Relaxed structures from a DFT study of interstitial Ag in GeTe (R3m)

They can include metastable forms and reference structures, such as a clean host or a free molecule. Learned potentials proposed many of the starting structures, and made any amorphous part.

A periodic cell (AgGe50Te50, charge +1), relaxed in r2SCAN+rVV10:
101
Lattice="10.4285 -6.0209 -7.205 0 12.0418 -7.205 10.4285 6.0209 7.205" pbc="T T T"
Ge 10.5 6.101 -14.303
Ge 10.435 3.613 -10.831
Ge 8.345 7.233 -10.822
Ge 12.509 7.233 -10.845
Te 16.527 9.577 -9.586
Te 10.428 -1.193 -9.378
Te 8.34 2.412 -9.377
Te 12.529 2.402 -9.364
Te 6.253 6.03 -9.372
Te 10.434 6.029 -9.376
Te 14.591 6.009 -9.389
Te 4.186 9.649 -9.386
Te 12.493 9.646 -9.385
Te 8.342 9.672 -9.347
Ag 18.759 10.614 -8.275
Ge 14.558 1.226 -7.259
Ge 14.597 8.434 -7.272
Ge 8.339 11.977 -7.275
Ge 6.286 1.226 -7.249
Ge 10.398 1.231 -7.248
Ge 8.343 4.818 -7.232
Ge 12.501 4.82 -7.243
Ge 6.248 8.407 -7.243
Ge 10.43 8.403 -7.244
Ge 16.608 12.124 -7.1
Te 8.344 0.011 -5.787
Te 12.488 0.03 -5.798
Te 6.264 3.625 -5.775
Te 10.42 3.624 -5.767
Te 14.579 3.62 -5.782
Te 4.16 7.229 -5.789
Te 8.339 7.229 -5.766
Te 12.522 7.23 -5.788
Te 16.654 7.19 -5.759
Te 2.115 10.827 -5.752
Te 6.256 10.821 -5.799
Te 10.425 10.818 -5.799
Te 14.568 10.828 -5.751
Te 10.433 -3.541 -5.733
Te 18.77 10.909 -5.526
Ge 14.489 -1.141 -3.726
Ge 16.651 2.433 -3.674
Ge 6.235 13.161 -3.713
Ge 10.449 13.163 -3.713
Ge 6.275 -1.174 -3.612
Ge 10.407 -1.173 -3.609
Ge 4.166 2.414 -3.619
Ge 8.341 2.425 -3.629
Ge 12.516 2.413 -3.619
Ge 2.097 6.015 -3.616
Ge 6.26 6.019 -3.639
Ge 10.423 6.016 -3.633
Ge 14.583 6.017 -3.614
Ge 18.768 6.022 -3.63
Ge 4.169 9.618 -3.631
Ge 8.344 9.598 -3.633
Ge 12.516 9.619 -3.631
Ge 16.674 9.634 -3.622
Ge 14.601 13.252 -3.634
Te 10.578 15.597 -2.375
Te 18.769 1.274 -2.288
Te 2.078 1.21 -2.162
Te 6.253 1.235 -2.156
Te 10.429 1.238 -2.156
Te 14.604 1.205 -2.165
Te 4.177 4.822 -2.163
Te 8.34 4.827 -2.172
Te 12.508 4.822 -2.157
Te 16.682 4.827 -2.174
Te 6.267 8.425 -2.172
Te 10.42 8.426 -2.167
Te 14.581 8.425 -2.155
Te 12.516 12.033 -2.181
Te 8.343 12.056 -2.17
Ge 18.768 3.626 -0.052
Ge 12.548 7.245 -0.055
Ge 12.515 14.454 -0.066
Ge 4.178 0.006 -0.048
Ge 12.505 0.004 -0.046
Ge 2.085 3.637 -0.041
Ge 6.249 3.615 -0.039
Ge 10.432 3.614 -0.041
Ge 14.599 3.635 -0.037
Ge 8.339 7.239 -0.048
Ge 6.238 10.802 -0.036
Ge 10.447 10.799 -0.039
Ge 14.608 10.843 -0.039
Ge 8.342 14.152 -0.003
Te 4.161 2.414 1.412
Te 8.341 2.397 1.4
Te 12.52 2.415 1.417
Te 6.241 6.042 1.41
Te 10.439 6.045 1.408
Te 14.619 6.051 1.412
Te 8.344 9.637 1.423
Te 12.532 9.637 1.425
Te 10.457 13.209 1.444
Te 16.678 2.477 1.476
Ge 8.341 4.778 3.307
Ge 12.613 4.881 3.486
Ge 10.458 8.456 3.535

A periodic cell (AgGe50Te50, charge -1), relaxed in r2SCAN+rVV10:
101
Lattice="10.4285 -6.0209 -7.205 0 12.0418 -7.205 10.4285 6.0209 7.205" pbc="T T T"
Ge 10.407 3.583 -10.811
Ge 8.374 7.203 -10.832
Ge 12.558 7.203 -10.824
Te 10.437 -1.189 -9.471
Te 8.338 2.332 -9.383
Te 12.514 2.397 -9.356
Te 6.281 5.988 -9.364
Te 10.445 5.997 -9.365
Te 4.185 9.63 -9.362
Te 8.366 9.618 -9.366
Te 12.544 9.63 -9.356
Te 16.701 9.638 -9.365
Te 14.636 6.004 -9.331
Ag 8.938 -2.808 -7.574
Ge 12.513 4.813 -7.272
Ge 2.166 8.436 -7.274
Ge 10.411 8.441 -7.257
Ge 14.61 8.441 -7.271
Ge 10.422 1.212 -7.178
Ge 4.227 4.822 -7.22
Ge 8.344 4.82 -7.208
Ge 6.285 8.416 -7.231
Ge 0.074 12.046 -7.16
Ge 4.196 12.024 -7.217
Ge 8.367 12.014 -7.234
Ge 16.686 12.051 -7.187
Ge 6.235 1.053 -7.037
Te 12.531 -0.018 -5.758
Te 10.444 3.629 -5.759
Te 14.589 3.605 -5.835
Te 4.203 7.234 -5.77
Te 8.354 7.23 -5.761
Te 12.486 7.247 -5.82
Te 16.694 7.255 -5.827
Te 6.28 10.82 -5.76
Te 10.435 10.824 -5.766
Te 14.603 10.826 -5.763
Te 18.79 10.844 -5.757
Te 6.274 3.685 -5.683
Te 2.132 10.809 -5.746
Te 10.573 -3.684 -5.633
Te 8.412 0.149 -5.533
Ge 16.706 2.227 -3.883
Ge 18.934 6.054 -3.884
Ge 14.455 6.103 -3.818
Ge 8.365 2.349 -3.651
Ge 2.125 6.022 -3.661
Ge 14.671 13.255 -3.657
Ge 6.29 -1.227 -3.612
Ge 10.459 -1.218 -3.617
Ge 14.608 -1.178 -3.613
Ge 4.186 2.421 -3.588
Ge 12.552 2.409 -3.636
Ge 6.298 5.977 -3.632
Ge 10.452 6.01 -3.596
Ge 4.189 9.628 -3.59
Ge 12.559 9.627 -3.607
Ge 16.716 9.592 -3.63
Ge 8.345 9.651 -3.594
Ge 6.284 13.237 -3.592
Ge 10.512 13.252 -3.648
Te 16.68 4.805 -2.865
Te 18.753 1.173 -2.286
Te 2.077 1.209 -2.157
Te 6.269 1.195 -2.151
Te 10.467 1.207 -2.152
Te 14.651 1.24 -2.184
Te 12.555 4.817 -2.168
Te 14.627 8.389 -2.168
Te 4.179 4.839 -2.146
Te 8.364 4.845 -2.13
Te 6.269 8.44 -2.138
Te 10.45 8.433 -2.15
Te 8.361 12.047 -2.138
Te 12.528 12.022 -2.148
Te 10.427 15.638 -2.149
Ge 17.266 4.518 -0.303
Ge 6.297 3.534 -0.077
Ge 8.365 7.15 -0.109
Ge 4.173 7.195 -0.072
Ge 6.294 10.831 -0.09
Ge 10.493 10.857 -0.09
Ge 8.372 14.476 -0.065
Ge 12.524 0.007 -0.005
Ge 2.127 3.555 0.033
Ge 10.46 3.561 -0.029
Ge 12.505 7.237 -0.009
Ge 14.735 3.734 0.151
Te 8.357 2.371 1.425
Te 6.27 5.951 1.362
Te 10.433 5.998 1.426
Te 8.393 9.618 1.351
Te 12.538 9.644 1.433
Te 10.495 13.28 1.372
Te 4.224 2.382 1.451
Te 12.472 2.371 1.511
Te 16.615 2.304 1.639
Te 14.513 6.08 1.624
Ge 8.373 4.762 3.534
Ge 10.452 8.413 3.494
Ge 12.515 4.806 3.612

A periodic cell (AgGe50Te50, charge +1), relaxed in r2SCAN+rVV10:
101
Lattice="10.4285 -6.0209 -7.205 0 12.0418 -7.205 10.4285 6.0209 7.205" pbc="T T T"
Ge 10.422 3.548 -10.876
Ge 12.508 7.086 -10.919
Ge 8.328 7.151 -10.866
Te 10.409 -1.1 -9.355
Te 8.325 2.473 -9.394
Te 12.504 2.475 -9.398
Te 6.256 6.066 -9.375
Te 10.422 6.057 -9.411
Te 14.584 6.058 -9.411
Te 12.497 9.645 -9.427
Te 4.167 9.688 -9.359
Te 8.322 9.684 -9.389
Te 16.683 9.677 -9.395
Ge 10.41 1.171 -7.257
Ge 8.299 4.783 -7.275
Ge 12.509 4.774 -7.269
Ge 10.396 8.323 -7.271
Ge 14.612 8.32 -7.27
Ge 6.239 8.36 -7.262
Ge 12.499 11.589 -7.319
Ge 4.17 11.955 -7.274
Te 10.411 -3.574 -5.81
Te 8.319 0.072 -5.791
Te 12.501 0.058 -5.807
Te 6.23 3.694 -5.792
Te 10.41 3.695 -5.794
Te 14.599 3.691 -5.8
Te 4.147 7.277 -5.789
Te 8.319 7.274 -5.779
Te 12.499 7.278 -5.794
Te 16.679 7.273 -5.774
Te 10.391 10.844 -5.798
Te 14.605 10.848 -5.799
Te 2.071 10.876 -5.792
Te 6.261 10.886 -5.806
Te 18.737 10.893 -5.807
Ge 12.484 2.292 -3.861
Ge 8.22 2.416 -3.752
Ge 16.799 2.419 -3.758
Ge 10.385 -1.299 -3.716
Ge 14.617 -1.331 -3.731
Ge 10.41 5.975 -3.665
Ge 4.169 9.569 -3.665
Ge 12.505 9.562 -3.651
Ge 16.669 9.565 -3.652
Ge 6.259 13.173 -3.665
Ge 10.425 13.177 -3.655
Ge 14.593 13.174 -3.653
Ge 6.241 -1.26 -3.645
Ge 4.145 2.422 -3.598
Ge 2.079 5.99 -3.634
Ge 6.266 5.985 -3.636
Ge 14.579 5.966 -3.646
Ge 18.743 5.981 -3.632
Ge 8.339 9.575 -3.64
Te 10.284 1.228 -2.375
Te 14.741 1.191 -2.424
Te 6.231 1.286 -2.182
Te 18.777 1.282 -2.182
Te 4.172 4.92 -2.153
Te 8.333 4.878 -2.173
Te 12.485 4.89 -2.211
Te 16.661 4.879 -2.161
Te 6.251 8.498 -2.177
Te 10.424 8.487 -2.176
Te 14.578 8.479 -2.18
Te 8.322 12.091 -2.17
Te 12.504 12.089 -2.181
Te 10.409 15.71 -2.158
Te 2.076 1.341 -2.104
Ag 12.576 1.992 -0.924
Ge 8.332 -0.055 -0.098
Ge 16.663 -0.047 -0.103
Ge 2.076 3.513 -0.078
Ge 6.257 3.558 -0.06
Ge 18.757 3.559 -0.064
Ge 8.336 7.192 -0.064
Ge 12.504 7.194 -0.063
Ge 16.679 7.196 -0.06
Ge 6.279 10.794 -0.075
Ge 10.441 10.798 -0.061
Ge 14.563 10.8 -0.053
Ge 12.497 14.367 -0.063
Ge 10.406 17.981 -0.068
Ge 4.175 7.194 -0.046
Ge 8.328 14.386 -0.049
Ge 10.4 3.682 0.141
Ge 14.635 3.703 0.137
Te 4.166 2.435 1.389
Te 6.263 6.09 1.413
Te 8.347 9.708 1.401
Te 12.498 9.697 1.421
Te 10.419 13.296 1.423
Te 8.312 2.467 1.462
Te 16.69 2.47 1.463
Te 10.406 6.167 1.471
Te 14.598 6.175 1.475
Te 12.506 2.671 1.739
Ge 8.339 4.756 3.551
Ge 10.439 8.433 3.604
Ge 12.506 4.833 3.653

A periodic cell (AgGe25Te25, charge +1), relaxed in r2SCAN+rVV10:
51
Lattice="0 0 -10.8076 10.4285 6.0209 -3.6025 0 -12.0418 -3.6025" pbc="T T T"
Ge 8.299 -4.883 -14.458
Ge 10.415 -1.288 -14.46
Ge 10.391 5.93 -14.413
Te 4.131 -2.479 -13.272
Te 0.012 -9.689 -12.905
Te 4.197 -9.606 -12.883
Te 2.081 -6.07 -12.903
Te 6.261 -6.068 -12.937
Te 8.333 -2.465 -12.912
Te 6.249 1.141 -12.91
Te 10.38 1.119 -12.896
Te 8.345 4.751 -12.906
Ge 6.536 -3.83 -10.956
Ge 1.884 -3.806 -10.862
Ge 4.121 0.225 -10.904
Ge 6.262 3.533 -10.857
Ge 10.399 3.55 -10.861
Ge 4.129 -7.298 -10.813
Ge 10.42 -3.649 -10.847
Ge 8.336 -0.064 -10.823
Ag 4.285 -2.44 -10.552
Te 2.078 -8.473 -9.311
Te 4.187 -4.984 -9.257
Te 8.433 -4.887 -9.289
Te 2.022 -1.177 -9.269
Te 8.365 2.371 -9.319
Te 10.41 5.99 -9.349
Te 6.405 -1.171 -9.212
Ge 2.062 -6.096 -7.265
Ge 6.219 -6.127 -7.235
Ge 4.134 -2.49 -7.177
Ge 8.322 -2.469 -7.228
Ge 2.03 1.144 -7.24
Ge 6.238 1.133 -7.224
Ge 10.393 1.127 -7.243
Ge 8.303 4.713 -7.229
Te 0.02 -7.27 -5.709
Te 4.179 -7.306 -5.743
Te 2.07 -3.677 -5.716
Te 6.273 -3.673 -5.717
Te 4.177 -0.039 -5.717
Te 8.356 -0.041 -5.703
Te 6.27 3.572 -5.698
Ge 4.13 -4.974 -3.724
Ge 6.268 -1.251 -3.73
Ge 1.961 -1.249 -3.725
Ge 2.024 -8.505 -3.621
Ge 4.145 2.314 -3.644
Ge 8.289 2.341 -3.643
Te 0.002 -2.469 -2.101
Te 2.097 1.15 -2.123

A periodic cell (AgGe25Te25, charge +1), relaxed in r2SCAN+rVV10:
51
Lattice="0 0 -10.8076 10.4285 6.0209 -3.6025 0 -12.0418 -3.6025" pbc="T T T"
Te 8.306 -7.181 -16.559
Te 10.42 -3.581 -16.526
Ge 4.34 -4.915 -14.467
Ge 8.29 -4.751 -14.5
Ge 10.395 -1.19 -14.479
Ge 6.205 -8.436 -14.43
Te 4.166 -9.592 -12.916
Te 2.108 -6.041 -12.917
Te 6.33 -6.011 -12.904
Te 8.37 -2.371 -12.944
Te 6.258 1.242 -12.905
Te 10.403 1.213 -12.93
Te 4.361 -2.341 -12.785
Ge 10.346 3.667 -10.956
Ge 2.048 -10.812 -10.894
Ge 4.129 -7.227 -10.87
Ge 4.167 0.019 -10.853
Ge 8.305 0.024 -10.859
Ge 8.317 -7.213 -10.807
Ge 2.023 -3.597 -10.795
Ge 6.24 -3.607 -10.823
Ge 10.367 -3.571 -10.839
Te 0.009 -12.008 -9.369
Te 2.091 -8.424 -9.368
Te 6.253 -8.397 -9.34
Te 4.179 -4.797 -9.331
Te 8.374 -4.791 -9.299
Te 2.079 -1.167 -9.334
Te 6.275 -1.174 -9.314
Te 10.421 -1.175 -9.318
Te 8.345 2.434 -9.312
Ge 4.164 -2.37 -7.353
Ge 2.03 -6.118 -7.34
Ge 6.203 -5.974 -7.267
Ge 8.297 -2.408 -7.252
Ge 6.28 1.293 -7.326
Ge 4.193 -9.578 -7.246
Ge 10.349 -6.013 -7.244
Ge 10.232 1.16 -7.209
Te 2.049 -3.635 -6.071
Te 2.125 -10.73 -5.731
Te 4.176 -7.175 -5.731
Te 6.238 -3.583 -5.718
Te 4.187 0.035 -5.748
Te 8.28 0 -5.7
Te 10.297 3.657 -5.62
Ge 2.154 -0.716 -3.948
Ge 8.317 2.427 -3.677
Ge 2.027 -8.391 -3.632
Ge 6.239 -1.163 -3.61
Ag 2.152 -3.254 -3.375

A periodic cell (AgGe25Te25, charge -1), relaxed in r2SCAN+rVV10:
51
Lattice="0 0 -10.8076 10.4285 6.0209 -3.6025 0 -12.0418 -3.6025" pbc="T T T"
Ge 8.459 -4.793 -14.499
Ge 4.186 -4.81 -14.357
Te 2.061 -6.03 -12.887
Te 6.289 -6.034 -12.88
Te 4.174 -2.372 -12.876
Te 8.369 -2.39 -12.889
Te 0.015 -9.659 -12.85
Te 6.266 1.255 -12.825
Te 8.4 4.787 -12.814
Ge 4.295 -7.279 -11.014
Ge 2.079 -3.493 -11.002
Ge 8.437 0.087 -10.962
Ge 6.316 -3.594 -10.924
Ge 4.28 0.057 -10.914
Ge 6.335 3.606 -10.905
Ge 0.041 -7.213 -10.833
Te 4.128 -4.83 -9.669
Te 2.102 -8.431 -9.255
Te 0.008 -4.813 -9.258
Te 8.371 -4.835 -9.289
Te 2.109 -1.208 -9.257
Te 6.257 -1.191 -9.265
Te 10.374 -1.237 -9.288
Te 4.167 2.371 -9.272
Te 8.329 2.395 -9.253
Ge 6.717 -6.223 -7.527
Ge 0.165 -9.616 -7.378
Ge 4.29 -2.091 -7.377
Ge 6.399 1.225 -7.35
Ge 0.132 -2.365 -7.283
Ge 2.175 1.234 -7.275
Ge 8.46 4.838 -7.338
Ge 1.963 -6.114 -7.147
Ge 8.364 -2.419 -7.143
Ag 4.568 -4.82 -6.981
Te 8.353 0.027 -5.662
Te 6.274 3.607 -5.689
Te 10.406 3.624 -5.678
Te 4.11 -7.319 -5.557
Te 2.036 -3.619 -5.607
Te 0.039 -0.018 -5.64
Te 4.172 0.049 -5.604
Te 6.399 -3.464 -5.457
Ge 2.157 -8.43 -3.692
Ge 0.057 -4.762 -3.705
Ge 2.148 -1.15 -3.722
Ge 6.326 -1.115 -3.665
Ge 8.435 2.436 -3.687
Ge 4.26 2.453 -3.649
Te 2.084 1.188 -2.057
Ge 0.117 0.047 -0.099

A periodic cell (AgGe25Te25, charge +1), relaxed in HSE06:
51
Lattice="0 0 -10.8076 10.4285 6.0209 -3.6025 0 -12.0418 -3.6025" pbc="T T T"
Ge 8.314 -4.827 -14.447
Ge 10.392 -1.213 -14.446
Ge 8.324 2.19 -14.386
Te 2.067 -6.006 -12.983
Te 6.244 -6.005 -12.985
Te 4.167 -2.398 -12.975
Te 0.019 -9.584 -12.908
Te 8.355 -2.372 -12.934
Te 6.245 1.188 -12.922
Te 8.407 4.853 -12.696
Ge 4.07 -7.212 -10.955
Ge 2.045 -3.628 -10.899
Ge 6.178 -3.636 -10.936
Ge 8.296 -0.09 -10.889
Ge 4.133 -0.028 -10.862
Ge 6.203 3.576 -10.89
Ge 10.408 3.587 -10.845
Ge 0.091 0.05 -10.697
Te 8.346 -4.683 -9.487
Te 2.098 -8.41 -9.371
Te 4.189 -4.824 -9.36
Te 6.266 -1.232 -9.381
Te 4.157 2.401 -9.358
Te 8.352 2.388 -9.382
Te 0.047 -4.816 -9.312
Te 2.14 -1.214 -9.308
Ge 8.27 4.759 -7.539
Ge 6.224 1.101 -7.351
Ge 0.02 -9.644 -7.328
Ge 8.312 -2.45 -7.298
Ge 10.372 1.137 -7.331
Ge 2.09 1.202 -7.273
Ge 2.037 -6.053 -7.25
Ge 6.059 -5.937 -7.179
Ge 4.149 -2.449 -7.242
Te 6.14 3.543 -5.976
Te 0.008 -7.237 -5.77
Te 4.195 -0.005 -5.77
Te 8.348 0.013 -5.757
Te 4.152 -7.235 -5.717
Te 2.124 -3.621 -5.731
Te 6.282 -3.577 -5.71
Te 0.035 0.018 -5.738
Ag 8.272 4.776 -4.675
Ge 2.044 -8.457 -3.654
Ge 4.076 -4.821 -3.683
Ge 2.092 -1.186 -3.729
Ge 4.134 2.377 -3.666
Ge 6.208 -1.239 -3.648
Te 0.114 -2.472 -2.289
Te 2.099 1.208 -2.145

A periodic cell (AgGe25Te25, net moment 1 μB), relaxed in HSE06:
51
Lattice="0 0 -10.8076 10.4285 6.0209 -3.6025 0 -12.0418 -3.6025" pbc="T T T"
Te 10.425 -3.613 -16.514
Ge 8.337 -4.864 -14.457
Ge 10.411 -1.214 -14.436
Ge 8.318 2.208 -14.336
Te 2.086 -6.009 -12.968
Te 4.18 -2.395 -12.965
Te 6.248 -6.017 -12.941
Te 8.368 -2.379 -12.929
Te 6.22 1.188 -12.915
Te 8.303 4.793 -12.62
Ge 4.137 -7.217 -10.939
Ge 2.061 -3.621 -10.886
Ge 6.205 -3.614 -10.907
Ge 8.316 -0.076 -10.879
Ge 6.294 3.629 -10.92
Ge 10.388 3.621 -10.853
Ge 4.122 -0.002 -10.808
Te 8.375 -4.676 -9.484
Te 2.118 -8.42 -9.362
Te 6.271 -1.214 -9.362
Te 0.053 -4.819 -9.302
Te 4.201 -4.822 -9.348
Te 2.086 -1.212 -9.311
Te 4.136 2.385 -9.281
Te 8.345 2.391 -9.339
Ge 8.349 4.817 -7.557
Ge 0.064 -9.627 -7.322
Ge 8.325 -2.436 -7.283
Ge 2.147 1.235 -7.316
Ge 6.252 1.166 -7.334
Ge 10.405 1.151 -7.309
Ge 2.061 -6.036 -7.236
Ge 4.157 -2.426 -7.232
Ge 6.084 -5.956 -7.124
Te 0.02 -7.232 -5.76
Te 4.202 0.019 -5.762
Te 6.12 3.531 -5.846
Te 4.14 -7.257 -5.711
Te 2.128 -3.611 -5.724
Te 6.284 -3.572 -5.699
Te 0.014 0.004 -5.709
Te 8.359 0.021 -5.746
Ag 8.33 4.79 -4.635
Ge 4.184 2.411 -3.768
Ge 4.098 -4.812 -3.674
Ge 2.131 -1.157 -3.721
Ge 2.063 -8.479 -3.605
Ge 6.238 -1.227 -3.633
Te 0.146 -2.46 -2.284
Te 2.094 1.206 -2.087
Ge 0.235 0.133 -0.116

A periodic cell (AgGe25Te25, charge -1), relaxed in HSE06:
51
Lattice="0 0 -10.8076 10.4285 6.0209 -3.6025 0 -12.0418 -3.6025" pbc="T T T"
Ge 8.349 -4.865 -14.387
Ge 2.047 -8.5 -14.293
Te 8.359 -2.397 -12.961
Te 6.253 1.258 -12.972
Te 6.243 -6.067 -12.896
Te 4.128 -2.409 -12.911
Te 8.371 4.791 -12.892
Te 1.982 -6.057 -12.83
Te 0.12 -9.732 -12.71
Ge 8.428 0.088 -11.161
Ge 6.296 -3.608 -10.998
Ge 0.041 -7.192 -10.921
Ge 2.164 -3.599 -10.911
Ge 10.401 -3.607 -10.948
Ge 4.066 0.065 -10.935
Ge 6.246 3.601 -10.852
Ge 4.175 -7.152 -10.845
Ge 0.067 -0.065 -10.752
Ge 10.419 3.557 -10.79
Te 6.353 -1.04 -9.781
Te 8.305 -4.893 -9.51
Te 0.053 -4.761 -9.404
Te 8.336 2.374 -9.39
Te 2.092 -8.41 -9.324
Te 6.257 -8.366 -9.313
Te 4.255 -4.75 -9.345
Te 2.163 -1.215 -9.316
Te 4.205 2.413 -9.308
Ag 9.324 -2.915 -7.796
Ge 2.139 -5.965 -7.326
Ge 7.091 -1.893 -7.27
Ge 8.352 4.739 -7.319
Ge 4.12 -9.605 -7.242
Ge 2.102 1.171 -7.216
Ge 6.211 -6.045 -7.134
Ge 4.549 -2.31 -7.054
Ge 6.172 1.246 -7.108
Te 0.014 -7.098 -5.937
Te 2.044 -10.798 -5.769
Te 4.139 -7.212 -5.713
Te 0.04 -0.03 -5.702
Te 10.424 3.6 -5.709
Te 2.016 -3.672 -5.574
Te 4.171 0.024 -5.573
Te 8.236 0.039 -5.628
Te 6.095 -3.824 -5.326
Ge 0.109 -4.779 -3.765
Ge 6.268 -1.162 -3.661
Ge 8.308 2.412 -3.693
Ge 4.123 -4.834 -3.6
Ge 2.049 -1.237 -3.612

A periodic cell (AgGe25Te25, charge +1), relaxed in DD-RSH-CAM:
51
Lattice="0 0 -10.8076 10.4285 6.0209 -3.6025 0 -12.0418 -3.6025" pbc="T T T"
Ge 8.312 -4.824 -14.457
Ge 10.392 -1.209 -14.461
Ge 8.32 2.184 -14.396
Te 2.065 -6.006 -12.97
Te 6.239 -6.003 -12.97
Te 4.166 -2.396 -12.96
Te 0.017 -9.582 -12.893
Te 8.356 -2.37 -12.921
Te 6.242 1.189 -12.907
Te 8.407 4.853 -12.67
Ge 4.068 -7.211 -10.972
Ge 6.175 -3.635 -10.952
Ge 2.045 -3.629 -10.914
Ge 8.295 -0.09 -10.903
Ge 4.131 -0.029 -10.876
Ge 6.203 3.576 -10.904
Ge 10.41 3.584 -10.855
Ge 0.097 0.053 -10.709
Te 8.347 -4.668 -9.478
Te 2.099 -8.409 -9.357
Te 6.265 -1.234 -9.369
Te 8.352 2.382 -9.367
Te 0.049 -4.814 -9.297
Te 4.186 -4.823 -9.347
Te 2.141 -1.217 -9.293
Te 4.157 2.401 -9.344
Ge 8.274 4.762 -7.55
Ge 6.224 1.099 -7.368
Ge 0.023 -9.643 -7.346
Ge 2.038 -6.055 -7.265
Ge 4.152 -2.452 -7.257
Ge 8.312 -2.449 -7.313
Ge 10.371 1.135 -7.347
Ge 2.091 1.202 -7.29
Ge 6.052 -5.937 -7.189
Te 6.127 3.535 -5.968
Te 0.009 -7.238 -5.755
Te 4.196 -0.005 -5.756
Te 4.15 -7.238 -5.701
Te 2.126 -3.622 -5.717
Te 6.285 -3.577 -5.695
Te 0.038 0.019 -5.725
Te 8.347 0.011 -5.743
Ag 8.274 4.777 -4.67
Ge 2.042 -8.459 -3.667
Ge 4.076 -4.822 -3.698
Ge 2.095 -1.184 -3.747
Ge 6.207 -1.238 -3.663
Ge 4.133 2.377 -3.681
Te 0.129 -2.479 -2.28
Te 2.1 1.209 -2.129

A periodic cell (AgGe25Te25, net moment 1 μB), relaxed in DD-RSH-CAM:
51
Lattice="0 0 -10.8076 10.4285 6.0209 -3.6025 0 -12.0418 -3.6025" pbc="T T T"
Ge 8.335 -4.842 -14.474
Ge 10.406 -1.217 -14.456
Ge 8.314 2.199 -14.358
Te 2.085 -6.014 -12.951
Te 0 -9.625 -12.883
Te 6.244 -6.012 -12.918
Te 4.187 -2.387 -12.94
Te 8.369 -2.374 -12.909
Te 6.222 1.192 -12.887
Te 8.332 4.811 -12.604
Ge 4.132 -7.211 -10.971
Ge 2.055 -3.626 -10.906
Ge 6.202 -3.624 -10.928
Ge 8.305 -0.072 -10.894
Ge 6.278 3.618 -10.935
Ge 10.401 3.611 -10.869
Ge 4.118 -0.006 -10.84
Te 8.379 -4.661 -9.456
Te 6.102 -8.517 -9.445
Te 2.117 -8.417 -9.335
Te 0.056 -4.814 -9.281
Te 4.206 -4.821 -9.326
Te 2.094 -1.213 -9.283
Te 6.27 -1.215 -9.346
Te 4.149 2.394 -9.272
Te 8.349 2.386 -9.315
Ge 8.35 4.818 -7.565
Ge 0.065 -9.628 -7.351
Ge 6.254 1.159 -7.364
Ge 2.059 -6.047 -7.262
Ge 4.154 -2.433 -7.257
Ge 8.321 -2.441 -7.303
Ge 2.137 1.231 -7.338
Ge 10.397 1.154 -7.328
Ge 6.077 -5.953 -7.15
Te 4.148 -7.258 -5.681
Te 0.027 -7.229 -5.737
Te 2.13 -3.61 -5.706
Te 6.292 -3.571 -5.679
Te 0.022 0.008 -5.689
Te 4.202 0.015 -5.738
Te 8.364 0.021 -5.724
Ag 8.317 4.779 -4.634
Ge 2.133 -1.157 -3.751
Ge 4.184 2.411 -3.782
Ge 4.092 -4.819 -3.689
Ge 6.224 -1.222 -3.662
Ge 2.058 -8.482 -3.638
Te 0.166 -2.462 -2.256
Te 2.107 1.211 -2.078
Ge 0.218 0.126 -0.114

A periodic cell (AgGe25Te25, charge -1), relaxed in DD-RSH-CAM:
51
Lattice="0 0 -10.8076 10.4285 6.0209 -3.6025 0 -12.0418 -3.6025" pbc="T T T"
Ge 8.347 -4.869 -14.398
Ge 2.048 -8.499 -14.306
Te 6.252 1.259 -12.954
Te 6.242 -6.07 -12.878
Te 4.128 -2.41 -12.895
Te 8.36 -2.396 -12.946
Te 8.37 4.793 -12.879
Te 1.982 -6.053 -12.818
Te 0.118 -9.732 -12.682
Ge 8.431 0.089 -11.173
Ge 6.299 -3.608 -11.008
Ge 10.397 -3.604 -10.961
Ge 4.057 0.07 -10.951
Ge 0.042 -7.19 -10.928
Ge 4.173 -7.151 -10.86
Ge 2.165 -3.596 -10.926
Ge 6.246 3.601 -10.869
Ge 0.067 -0.068 -10.768
Ge 10.419 3.557 -10.807
Te 6.346 -1.032 -9.775
Te 8.301 -4.91 -9.502
Te 0.056 -4.757 -9.39
Te 8.335 2.369 -9.377
Te 2.092 -8.412 -9.306
Te 6.255 -8.371 -9.301
Te 4.258 -4.744 -9.33
Te 2.163 -1.215 -9.299
Te 4.206 2.415 -9.292
Ag 9.329 -2.916 -7.792
Ge 2.148 -5.96 -7.353
Ge 4.12 -9.604 -7.255
Ge 7.082 -1.888 -7.275
Ge 8.354 4.732 -7.337
Ge 6.208 -6.047 -7.153
Ge 2.109 1.169 -7.229
Ge 4.527 -2.322 -7.073
Ge 6.175 1.24 -7.126
Te 0.031 -7.085 -5.933
Te 2.038 -10.795 -5.755
Te 4.136 -7.21 -5.699
Te 0.042 -0.032 -5.689
Te 10.422 3.598 -5.689
Te 2.033 -3.664 -5.565
Te 4.17 0.017 -5.561
Te 8.252 0.038 -5.609
Te 6.097 -3.818 -5.32
Ge 0.105 -4.777 -3.781
Ge 6.268 -1.159 -3.672
Ge 8.308 2.412 -3.706
Ge 4.12 -4.842 -3.608
Ge 2.047 -1.237 -3.623
